Magnetic moments of Ca2EuNi6Zn9 (P6/mmm)

The starting structure is Materials Project mp-1227643.

VASP relaxed the atoms and the lattice in PBE+U, with PBE PAW potentials (Ca_pv, Ni_pv, Zn, Eu), a 520 eV cutoff, Gaussian smearing of 0.1 eV, U = 6 eV on Eu f and 4×4×7 k-points along the computed cell's own vectors. The spins are collinear and spin–orbit coupling is left out, so no moment has an orbital part. An atom's moment is the part within a sphere round it, so the atoms' moments needn't add up to the cell's.

Computing times, on virtual CPUs of a shared server
Method | k-points | Work | Runs | Total CPU time
PBE+U (VASP) | 4×4×7 | 1 cell of 18 atoms, relaxed | 3 | 10 h
A total includes any relaxation, mostly from another method's geometry, and further runs for band edges, spin states, other properties or references, whose cells and meshes can differ.

The PBE+U formation energy is against the pure elements, each relaxed by the same method, and has no fitted corrections. In a test on known compounds, such values lay typically 0.05 eV per atom from measured enthalpies, and over 0.18 in one case of ten. It doesn't show whether the crystal is stable against other compounds.

The crystal is hexagonal (P6/mmm). Its 18-atom cell in POSCAR format:
Ca2EuNi6Zn9
1.0
9.0844 0 0
-4.5422 7.8674 0
0 0 4.0541
Ca Ni Zn Eu
2 6 9 1
Direct
0.6667 0.3333 0.5
0.3333 0.6667 0.5
0.1844 0.3688 0
0.6312 0.8156 0
0.1844 0.8156 0
0.8156 0.6312 0
0.8156 0.1844 0
0.3688 0.1844 0
0 0.2955 0.5
0.7045 0.7045 0.5
0.2955 0 0.5
0 0.7045 0.5
0.2955 0.2955 0.5
0.7045 0 0.5
0.5 0.5 0
0.5 0 0
0 0.5 0
0 0 0

Spin moments in μB, in the same order of atoms:
PBE+U: 0.00 0.00 −0.01 −0.01 −0.01 −0.01 −0.01 −0.01 0.00 0.00 0.00 0.00 0.00 0.00 0.00 0.00 0.00 6.72

Property | Method and value
Net spin moment of the 18-atom cell | PBE+U gives 7.07 μB
Formation energy | PBE+U gives −0.298 eV/atom
Volume | PBE+U gives 16.10 Å³ per atom

In PBE+U the state given has parallel spins, and no gap or one of under 0.1 eV. Its spins started with sizes of 1.5 μB on Ni and 7 μB on Eu. The crystal was first relaxed from a start with the spin of Eu opposed to those of the 3d metals, and one other pattern of signs was then tried at that geometry. That ended with much the same moments as the first. An order that wasn't tried may lie lower. The relaxation kept the symmetry of the atoms and their starting spins. Any distortions of under 0.02 Å were then averaged out.